Computed properties of K2La2BiSb (Imm2)

K2La2BiSb was modelled from KLaBi (Imm2; itself made from Ba2Bi by substitution) by making a 1 + 1 superlattice of Bi and Sb (001) planes ({001} on the underlying tetragonal axes).

Method
VASP relaxed the cell in PBEsol, with PBE PAW potentials (K_sv, Sb, La, Bi_d), a 450 eV cutoff, Gaussian smearing of 0.1 eV. That geometry also served for LAK (VASP). A copy was also relaxed with the machine-learned potential MACE-MPA-0.

Computing times, on virtual CPUs of a shared server
Method | k-points | One run
PBEsol (VASP) | 7×7×7 | 3.3 min on 2 CPUs
LAK (VASP) | 7×7×7 | 7.8 min on 2 CPUs
MACE-MPA-0 | n/a | under 1 s on 1 CPU
One run is the wall time to compute the 6-atom cell from scratch, at fixed geometry with those k-points, plus any analysis of its bands, orbitals and charges, which differs between methods.

The density of states is a broadened average over interpolated bands, and can be 20% or more from the value at the Fermi level itself. The k-mesh alone can make changes of about 3% in the density of states, so its trend here is hardly resolved.

Structure
The crystal is orthorhombic (Imm2). Its primitive cell in extended XYZ format, in Å:
6
Lattice="4.6904 0 0 0 5.1307 0 2.3452 2.5654 8.8466" pbc="T T T"
K 4.69 2.565 0.047
K 2.345 2.565 3.137
La 4.69 5.131 5.636
La 4.69 2.565 8.845
Sb 2.345 2.565 6.49
Bi 4.69 5.131 2.384

Stability
At 0 K, MACE-MPA-0 finds a vibration that is very soft or unstable.

Properties
Property | PBEsol | MACE-MPA-0 | LAK
Formation energy (eV/atom) | −0.446 | −0.467 | n/a
Volume per atom (Å³) | 35.48 | 36.34 | n/a
Bulk modulus (GPa) | n/a | 31 | n/a
Density of states within 0.4 eV of E_F (states/eV per atom) | 0.68 | n/a | 0.49

It has no band gap in PBEsol, and the states at the Fermi level are mainly La d.